Computed properties of P2CO5 (Imm2)

P2CO5 was derived from Sb2CO5 (Imm2; itself made from Bi2CO5 by substitution) by replacing Sb by P.

Method
Structure relaxed by PBE+D3(BJ) in the program VASP.

Computing times, on virtual CPUs of a shared server
Method | k-points | One run
PBE+D3(BJ) (VASP) | 12×12×12 | 3 min on 2 CPUs
One run is the wall time to compute the 8-atom cell from scratch, at fixed geometry with those k-points, plus any analysis of its bands, orbitals and charges, which differs between methods.

An atom moved by 0.9 Å as the cell relaxed, so its bonds may not be those that it was built with. The cell's proportions changed by 36% as it relaxed. A machine-learned potential finds that this structure, once disturbed, distorts and gains at least 397 meV per atom. The density of states is a broadened average over interpolated bands, and can be 20% or more from the value at the Fermi level itself. The formation energy's elemental references include diamond-cubic C and orthorhombic P.

Structure
The crystal is orthorhombic (Imm2). Its primitive cell in fractional coordinates:
a, b, c = 2.729, 4.894, 7.559 Å; α, β, γ = 108.89°, 100.4°, 90°
C 0.6531 0.1531 0.3062
O 0.5624 0.0624 0.1249
O 0.7027 0.9752 0.4053
O 0.8519 0.8519 0.7039
O 0.4488 0.4488 0.8977
O 0.7027 0.4301 0.4053
P 0.2765 0.7765 0.553
P 0.0197 0.5197 0.0393

Properties
Property | PBE+D3(BJ)
Formation energy (eV/atom) | −0.849
Volume per atom (Å³) | 11.72
Density of states at E_F (states/eV per atom) | 0.18

It has no band gap in PBE+D3(BJ), and the states at the Fermi level are mainly O p and P p.